Relaxed structures: TaNbO5

Hydrostatic pressure was applied to TaNbO5. The atoms and the lattice relaxed at each pressure.

TaNbO5 (Pm), relaxed in BLYP (SIESTA):
{"group": "Pm", "cell": {"a": 3.893, "b": 3.912, "c": 6.92, "beta": 105.85}, "sites": [["Nb", "1a", 0.6395, 0, 0.7847], ["O", "1a", 0.1897, 0, 0.8726], ["O", "1a", 0.4919, 0, 0.4991], ["O", "1a", 0.8153, 0, 0.1334], ["O", "1b", 0.3522, 0.5, 0.2077], ["O", "1b", 0.6617, 0.5, 0.7972], ["Ta", "1a", 0.3497, 0, 0.2052]]}

TaNbO5 (Pm), at 2.5 GPa, relaxed in r2SCAN (VASP):
{"group": "Pm", "cell": {"a": 3.827, "b": 3.845, "c": 6.77, "beta": 105.95}, "sites": [["Nb", "1a", 0.6379, 0, 0.7864], ["O", "1a", 0.1893, 0, 0.8712], ["O", "1a", 0.4816, 0, 0.4999], ["O", "1a", 0.8144, 0, 0.1311], ["O", "1b", 0.3586, 0.5, 0.2057], ["O", "1b", 0.6717, 0.5, 0.8015], ["Ta", "1a", 0.3464, 0, 0.2042]]}

TaNbO5 (Pm), at 2.5 GPa, relaxed in PBEsol (VASP):
{"group": "Pm", "cell": {"a": 3.826, "b": 3.84, "c": 6.754, "beta": 106.24}, "sites": [["Nb", "1a", 0.6357, 0, 0.7869], ["O", "1a", 0.1877, 0, 0.8707], ["O", "1a", 0.4763, 0, 0.4998], ["O", "1a", 0.815, 0, 0.1303], ["O", "1b", 0.367, 0.5, 0.2072], ["O", "1b", 0.6728, 0.5, 0.8023], ["Ta", "1a", 0.3454, 0, 0.2028]]}

TaNbO5 (Pm), at 2.5 GPa, relaxed in BLYP (SIESTA):
{"group": "Pm", "cell": {"a": 3.877, "b": 3.898, "c": 6.882, "beta": 105.76}, "sites": [["Nb", "1a", 0.6401, 0, 0.7852], ["O", "1a", 0.1901, 0, 0.8723], ["O", "1a", 0.4898, 0, 0.4991], ["O", "1a", 0.8146, 0, 0.133], ["O", "1b", 0.3516, 0.5, 0.2075], ["O", "1b", 0.6653, 0.5, 0.7978], ["Ta", "1a", 0.3486, 0, 0.2051]]}

TaNbO5 (Pm), at 5 GPa, relaxed in r2SCAN (VASP):
{"group": "Pm", "cell": {"a": 3.813, "b": 3.83, "c": 6.749, "beta": 106.08}, "sites": [["Nb", "1a", 0.6354, 0, 0.7865], ["O", "1a", 0.1891, 0, 0.8712], ["O", "1a", 0.4689, 0, 0.4998], ["O", "1a", 0.8153, 0, 0.1305], ["O", "1b", 0.3692, 0.5, 0.2066], ["O", "1b", 0.6771, 0.5, 0.801], ["Ta", "1a", 0.3449, 0, 0.2044]]}

TaNbO5 (Pm), at 5 GPa, relaxed in PBEsol (VASP):
{"group": "Pm", "cell": {"a": 3.812, "b": 3.822, "c": 6.732, "beta": 106.38}, "sites": [["Nb", "1a", 0.1546, 0, 0.7867], ["O", "1a", 0.0403, 0, 0.4996], ["O", "1a", 0.313, 0, 0.1293], ["O", "1a", 0.6839, 0, 0.8709], ["O", "1b", 0.1228, 0.5, 0.8012], ["O", "1b", 0.8271, 0.5, 0.2094], ["Ta", "1a", 0.8583, 0, 0.203]]}

TaNbO5 (Pm), at 5 GPa, relaxed in BLYP (SIESTA):
{"group": "Pm", "cell": {"a": 3.86, "b": 3.885, "c": 6.848, "beta": 105.67}, "sites": [["Nb", "1a", 0.6406, 0, 0.7856], ["O", "1a", 0.1904, 0, 0.8721], ["O", "1a", 0.4865, 0, 0.4991], ["O", "1a", 0.8141, 0, 0.1327], ["O", "1b", 0.3518, 0.5, 0.2073], ["O", "1b", 0.6688, 0.5, 0.7983], ["Ta", "1a", 0.3477, 0, 0.2051]]}

TaNbO5 (Pm), at 10 GPa, relaxed in r2SCAN (VASP):
{"group": "Pm", "cell": {"a": 3.721, "b": 3.666, "c": 6.585, "beta": 106.14}, "sites": [["Nb", "1a", 0.6264, 0, 0.7745], ["O", "1a", 0.2083, 0, 0.8889], ["O", "1a", 0.2846, 0, 0.5014], ["O", "1a", 0.8182, 0, 0.1122], ["O", "1b", 0.4843, 0.5, 0.2637], ["O", "1b", 0.728, 0.5, 0.7385], ["Ta", "1a", 0.3503, 0, 0.2208]]}

TaNbO5 (Pm), at 10 GPa, relaxed in PBEsol (VASP):
{"group": "Pm", "cell": {"a": 3.709, "b": 3.642, "c": 6.555, "beta": 106.41}, "sites": [["Nb", "1a", 0.625, 0, 0.7738], ["O", "1a", 0.2068, 0, 0.8898], ["O", "1a", 0.2741, 0, 0.5007], ["O", "1a", 0.8171, 0, 0.1104], ["O", "1b", 0.4956, 0.5, 0.2699], ["O", "1b", 0.7289, 0.5, 0.7337], ["Ta", "1a", 0.3525, 0, 0.2218]]}

TaNbO5 (Pm), at 10 GPa, relaxed in BLYP (SIESTA):
{"group": "Pm", "cell": {"a": 3.794, "b": 3.771, "c": 6.716, "beta": 105.33}, "sites": [["Nb", "1a", 0.6328, 0, 0.7787], ["O", "1a", 0.2079, 0, 0.8856], ["O", "1a", 0.3318, 0, 0.5024], ["O", "1a", 0.8174, 0, 0.1191], ["O", "1b", 0.4442, 0.5, 0.2432], ["O", "1b", 0.7231, 0.5, 0.7546], ["Ta", "1a", 0.3428, 0, 0.2163]]}
